Relaxed structures: Ge8SSe7

In Ge8SSe7, one Se atom in 14 (site 1 of 5) was replaced by As, Sb or Bi. All runs used one cell of 32 atoms, in which the atoms and the lattice relaxed.

Ge8SSe7 (Cm), relaxed in r2SCAN+rVV10 (our DFT code):
{"group": "Cm", "cell": {"a": 9.042, "b": 7.56, "c": 10.911, "beta": 90.13}, "sites": [["Ge", "2a", 0.1817, 0.5, 0.122], ["Ge", "2a", 0.182, 0, 0.1227], ["Ge", "2a", 0.317, 0, 0.6242], ["Ge", "2a", 0.3221, 0.5, 0.6316], ["Ge", "4b", 0.0617, 0.2427, 0.8773], ["Ge", "4b", 0.433, 0.2499, 0.3753], ["S", "2a", 0.3863, 0.5, 0.8476], ["Se", "2a", 0.1208, 0.5, 0.3505], ["Se", "2a", 0.1212, 0, 0.3519], ["Se", "2a", 0.3773, 0, 0.8525], ["Se", "4b", 0.131, 0.2519, 0.6498], ["Se", "4b", 0.3701, 0.2505, 0.1461]]}

Ge8SSe7 (Cm), relaxed in rVV10 (our DFT code):
{"group": "Cm", "cell": {"a": 8.979, "b": 7.843, "c": 11.185, "beta": 90.22}, "sites": [["Ge", "2a", 0.185, 0.5, 0.1232], ["Ge", "2a", 0.1853, 0, 0.1249], ["Ge", "2a", 0.3138, 0, 0.6261], ["Ge", "2a", 0.3185, 0.5, 0.6338], ["Ge", "4b", 0.058, 0.2416, 0.8755], ["Ge", "4b", 0.4369, 0.2497, 0.3738], ["S", "2a", 0.3771, 0.5, 0.8501], ["Se", "2a", 0.1305, 0, 0.3549], ["Se", "2a", 0.1305, 0.5, 0.3528], ["Se", "2a", 0.3683, 0, 0.8554], ["Se", "4b", 0.1217, 0.2519, 0.6467], ["Se", "4b", 0.3789, 0.2504, 0.1435]]}

Ge8SSe7 (Cm), relaxed in LDA (CP2K):
{"group": "Cm", "cell": {"a": 8.495, "b": 7.594, "c": 10.565, "beta": 90.12}, "sites": [["Ge", "2a", 0.1791, 0.5, 0.1153], ["Ge", "2a", 0.1796, 0, 0.1172], ["Ge", "2a", 0.3197, 0, 0.6189], ["Ge", "2a", 0.3251, 0.5, 0.6292], ["Ge", "4b", 0.0635, 0.2424, 0.8829], ["Ge", "4b", 0.4311, 0.2493, 0.3804], ["S", "2a", 0.3781, 0.5, 0.8538], ["Se", "2a", 0.1291, 0, 0.3557], ["Se", "2a", 0.1298, 0.5, 0.3534], ["Se", "2a", 0.3685, 0, 0.8566], ["Se", "4b", 0.1229, 0.2522, 0.6453], ["Se", "4b", 0.378, 0.2503, 0.1414]]}

As substituting for Se (site 1 of 5) in Ge8SSe7 (Cm), 1 in 14, relaxed in r2SCAN+rVV10 (our DFT code):
32
Lattice="0.0005 7.5088 0.0042 -9.0377 -0.0006 -0.0114 4.5329 -3.7481 10.8675" pbc="T T T"
Ge -7.294 0.05 1.266
Ge -2.937 0.011 1.347
Ge -7.289 3.712 1.253
Ge -2.936 3.751 1.36
As -5.602 1.88 1.516
Se -1.229 1.879 1.59
Se -5.674 5.634 1.577
Se -1.223 5.636 1.58
Se 1.078 3.756 3.749
Se -3.448 0.005 3.847
Se 1.074 0 3.766
Se -3.452 3.751 3.863
Ge -5.181 1.873 3.999
Ge -0.602 1.882 4.075
Ge -5.142 5.636 4.098
Ge -0.62 5.628 4.053
Ge -6.152 0.003 6.746
Ge -6.104 3.763 6.84
Ge -1.632 3.755 6.773
Ge -1.581 0.006 6.865
Se 1.205 1.897 7.046
Se -3.306 -1.859 7.082
Se 1.209 -1.886 7.075
Se -3.298 1.865 7.103
S -1.003 0.01 9.219
S 3.503 3.752 9.223
Se 3.419 0.008 9.26
Se -1.084 3.755 9.259
Ge 0.592 1.828 9.537
Ge -3.967 -1.93 9.568
Ge 0.554 -1.82 9.621
Ge -3.947 1.932 9.607

As substituting for Se (site 1 of 5) in Ge8SSe7 (Cm), 1 in 14, relaxed in rVV10 (our DFT code):
32
Lattice="-0.0004 7.8118 0.004 -8.9585 0.0005 -0.0394 4.527 -3.9003 11.1867" pbc="T T T"
Ge -7.172 3.878 1.245
Ge -7.174 0.04 1.277
Ge -2.838 0.016 1.437
As -5.454 1.961 1.542
Ge -2.828 3.896 1.454
Se -1.085 1.952 1.613
Se -5.49 5.862 1.574
Se -1.087 5.865 1.58
Se 1.205 0.001 3.924
Se 1.211 3.903 3.886
Se -3.284 -0.005 3.995
Se -3.289 3.913 4.017
Ge -5.025 1.951 4.081
Ge -0.522 5.854 4.138
Ge -0.508 1.957 4.18
Ge -5.044 5.864 4.17
Ge -6.13 0.007 6.942
Ge -6.082 3.912 7.042
Ge -1.663 3.905 6.988
Ge -1.612 0.009 7.081
Se 1.11 -1.963 7.213
Se -3.38 -1.933 7.235
Se -3.376 1.939 7.246
Se 1.104 1.975 7.2
S -1.08 0.011 9.502
S 3.355 3.908 9.521
Se 3.275 -0.001 9.569
Se -1.162 3.906 9.553
Ge -3.987 -2.02 9.799
Ge 0.515 -1.884 9.823
Ge 0.558 1.895 9.767
Ge -3.971 2.018 9.827

As substituting for Se (site 1 of 5) in Ge8SSe7 (Cm), 1 in 14, relaxed in LDA (CP2K):
32
Lattice="0.0001 7.5414 0.0042 -8.4762 0 -0.0176 4.2594 -3.7645 10.576" pbc="T T T"
Ge -6.846 3.732 1.141
Ge -6.846 0.048 1.174
Ge -2.756 0.011 1.284
Ge -2.741 3.767 1.304
As -5.16 1.892 1.426
Se -1.048 1.885 1.497
Se -5.226 5.659 1.484
Se -1.04 5.662 1.475
Se 1.122 0.001 3.725
Se 1.133 3.768 3.691
Se -3.119 0 3.793
Se -3.13 3.772 3.816
Ge -4.83 1.88 3.925
Ge -0.547 1.893 4.021
Ge -0.556 5.648 3.993
Ge -4.821 5.663 4.039
Ge -5.768 0.006 6.502
Ge -1.533 3.769 6.537
Ge -5.717 3.781 6.628
Ge -1.478 0.011 6.66
Se -3.198 -1.863 6.828
Se 1.034 -1.896 6.806
Se -3.201 1.87 6.84
Se 1.036 1.91 6.794
S -1.029 0.013 9.032
Se 3.096 0.003 9.049
Se -1.112 3.769 9.049
S 3.178 3.771 9.033
Ge -3.731 -1.943 9.349
Ge 0.565 1.835 9.321
Ge 0.514 -1.828 9.399
Ge -3.711 1.94 9.384

Sb substituting for Se (site 1 of 5) in Ge8SSe7 (Cm), 1 in 14, relaxed in r2SCAN+rVV10 (our DFT code):
32
Lattice="-0.0007 7.589 0.0064 -8.9831 0.0008 -0.0573 4.5637 -3.7856 10.9757" pbc="T T T"
Ge -7.316 -0.05 1.236
Ge -7.314 3.866 1.215
Ge -2.901 0.011 1.431
Ge -2.891 3.799 1.445
Sb -5.488 1.909 1.477
Se -1.201 1.9 1.583
Se -5.623 5.7 1.562
Se -1.163 5.702 1.567
Se 1.106 0.007 3.801
Se 1.109 3.792 3.776
Se -3.345 -0.025 3.926
Se -3.347 3.827 3.943
Ge -0.572 1.903 4.075
Ge -5.091 5.699 4.11
Ge -0.583 5.69 4.065
Ge -5.012 1.897 4.158
Ge -6.075 0.01 6.781
Ge -1.593 3.797 6.824
Ge -1.543 0.007 6.906
Ge -6.032 3.801 6.865
Se -3.268 -1.878 7.115
Se 1.236 -1.905 7.085
Se -3.256 1.885 7.132
Se 1.226 1.918 7.088
S -0.973 0.014 9.256
Se 3.402 0 9.345
Se -1.055 3.79 9.307
S 3.483 3.796 9.295
Ge -3.926 -1.957 9.591
Ge 0.576 -1.837 9.626
Ge 0.624 1.845 9.575
Ge -3.915 1.955 9.635

Sb substituting for Se (site 1 of 5) in Ge8SSe7 (Cm), 1 in 14, relaxed in rVV10 (our DFT code):
32
Lattice="0.0017 7.8704 0.0053 -8.9751 -0.002 -0.0692 4.5713 -3.9265 11.2515" pbc="T T T"
Ge -7.266 -0.072 1.246
Ge -7.26 4.02 1.204
Ge -2.824 0.017 1.476
Sb -5.442 1.974 1.533
Ge -2.811 3.924 1.491
Se -1.077 1.965 1.613
Se -5.5 5.905 1.563
Se -1.073 5.908 1.592
Se 1.22 0 3.918
Se 1.228 3.926 3.874
Se -3.244 -0.033 4.032
Se -3.245 3.965 4.053
Ge -0.488 1.97 4.171
Ge -5.036 5.903 4.175
Ge -0.5 5.893 4.161
Ge -4.926 1.963 4.281
Ge -6.11 0.015 6.962
Ge -1.637 3.938 7.015
Ge -1.59 0.01 7.102
Ge -6.064 3.937 7.054
Se 1.15 -1.972 7.205
Se 1.137 1.993 7.223
Se -3.361 -1.946 7.252
Se -3.346 1.957 7.278
S -1.053 0.012 9.514
Se 3.292 -0.004 9.622
Se -1.134 3.94 9.572
S 3.371 3.947 9.565
Ge -3.979 -2.039 9.804
Ge 0.54 -1.892 9.807
Ge 0.58 1.911 9.787
Ge -3.984 2.037 9.855

Sb substituting for Se (site 1 of 5) in Ge8SSe7 (Cm), 1 in 14, relaxed in LDA (CP2K):
32
Lattice="0.002 7.6136 0.0014 -8.4915 -0.0024 -0.0449 4.2996 -3.8033 10.6316" pbc="T T T"
Ge -6.947 -0.06 1.147
Ge -6.943 3.871 1.098
Ge -2.736 0.003 1.307
Ge -2.717 3.803 1.32
Sb -5.169 1.906 1.458
Se -1.045 1.897 1.493
Se -5.243 5.709 1.47
Se -1.022 5.712 1.484
Se 1.124 -0.003 3.724
Se 1.137 3.796 3.679
Se -3.077 -0.038 3.813
Se -3.085 3.834 3.832
Ge -0.536 1.906 4.006
Ge -4.814 5.711 4.03
Ge -0.537 5.695 4.017
Ge -4.713 1.891 4.145
Ge -5.742 0.021 6.524
Ge -5.693 3.799 6.636
Ge -1.516 3.807 6.557
Ge -1.465 0.008 6.67
Se -3.19 -1.882 6.843
Se 1.086 -1.912 6.769
Se 1.068 1.929 6.812
Se -3.172 1.889 6.879
S -0.988 0.003 9.03
Se 3.102 -0.008 9.104
Se -1.074 3.815 9.058
S 3.18 3.82 9.075
Ge 0.572 -1.841 9.317
Ge 0.587 1.852 9.331
Ge -3.726 -1.97 9.356
Ge -3.741 1.965 9.428

Bi substituting for Se (site 1 of 5) in Ge8SSe7 (Cm), 1 in 14, relaxed in r2SCAN+rVV10 (our DFT code):
32
Lattice="0.0011 7.6088 0.0046 -9.0194 -0.0012 -0.0477 4.5687 -3.7972 10.9726" pbc="T T T"
Ge -7.415 3.904 1.236
Ge -7.418 -0.089 1.261
Ge -2.893 -0.002 1.418
Ge -2.883 3.812 1.428
Bi -5.537 1.908 1.484
Se -1.203 1.9 1.583
Se -5.699 5.709 1.567
Se -1.159 5.713 1.583
Se 1.086 0.002 3.811
Se 1.09 3.797 3.784
Se -3.362 -0.038 3.917
Se -3.362 3.838 3.932
Ge -0.592 1.904 4.076
Ge -5.11 5.707 4.104
Ge -0.6 5.7 4.093
Ge -5.008 1.895 4.247
Ge -6.098 0.022 6.785
Ge -1.606 3.81 6.822
Ge -1.558 0.005 6.904
Ge -6.054 3.801 6.867
Se -3.287 -1.883 7.116
Se 1.249 -1.907 7.063
Se -3.262 1.891 7.145
Se 1.233 1.926 7.089
S -0.963 0.007 9.246
Se 3.418 0.005 9.34
Se -1.047 3.811 9.3
S 3.499 3.806 9.287
Ge -3.948 -1.962 9.59
Ge 0.609 -1.84 9.575
Ge 0.619 1.852 9.575
Ge -3.935 1.962 9.645

Bi substituting for Se (site 1 of 5) in Ge8SSe7 (Cm), 1 in 14, relaxed in rVV10 (our DFT code):
32
Lattice="0.0057 7.894 -0.0017 -9.0056 -0.0067 -0.0621 4.5756 -3.9459 11.2403" pbc="T T T"
Ge -7.343 4.063 1.19
Ge -7.357 -0.126 1.253
Ge -2.832 0.006 1.463
Ge -2.819 3.926 1.474
Bi -5.488 1.963 1.551
Se -1.09 1.959 1.605
Se -5.555 5.911 1.556
Se -1.087 5.915 1.595
Se 1.219 3.923 3.847
Se 1.202 -0.011 3.908
Se -3.255 -0.057 4.024
Se -3.254 3.974 4.043
Ge -0.501 1.968 4.158
Ge -5.055 5.908 4.163
Ge -0.51 5.896 4.168
Ge -4.901 1.954 4.391
Ge -6.13 0.018 6.957
Ge -6.082 3.938 7.044
Ge -1.638 3.951 7.005
Ge -1.592 0.004 7.093
Se -3.369 -1.954 7.248
Se 1.164 -1.977 7.181
Se 1.146 2 7.217
Se -3.34 1.961 7.282
S -1.04 0.008 9.498
S 3.387 3.962 9.545
Se 3.307 -0.002 9.606
Se -1.123 3.962 9.558
Ge -3.993 -2.048 9.796
Ge 0.566 -1.894 9.767
Ge 0.579 1.919 9.782
Ge -4.006 2.042 9.858

Bi substituting for Se (site 1 of 5) in Ge8SSe7 (Cm), 1 in 14, relaxed in LDA (CP2K):
32
Lattice="0.0043 7.6306 -0.0044 -8.5333 -0.0051 -0.0369 4.3096 -3.8187 10.6203" pbc="T T T"
Ge -7.027 3.906 1.101
Ge -7.034 -0.1 1.158
Ge -2.734 -0.004 1.276
Ge -2.715 3.806 1.282
Bi -5.22 1.902 1.497
Se -1.049 1.894 1.481
Se -5.305 5.714 1.466
Se -1.029 5.719 1.486
Se 1.103 -0.01 3.718
Se 1.12 3.798 3.667
Se -3.086 -0.056 3.796
Se -3.092 3.845 3.81
Ge -0.552 1.906 3.992
Ge -4.829 5.716 4.019
Ge -0.553 5.701 4.026
Ge -4.678 1.886 4.272
Ge -5.777 0.022 6.523
Ge -1.528 3.818 6.542
Ge -5.725 3.793 6.63
Se 1.102 -1.92 6.745
Ge -1.477 -0.003 6.655
Se -3.213 -1.89 6.834
Se 1.069 1.93 6.806
Se -3.169 1.891 6.89
S -0.984 -0.008 9.009
Se -1.073 3.832 9.039
Se 3.114 -0.009 9.091
S 3.193 3.828 9.058
Ge -3.75 -1.978 9.347
Ge 0.592 -1.845 9.279
Ge 0.575 1.855 9.324
Ge -3.78 1.968 9.447
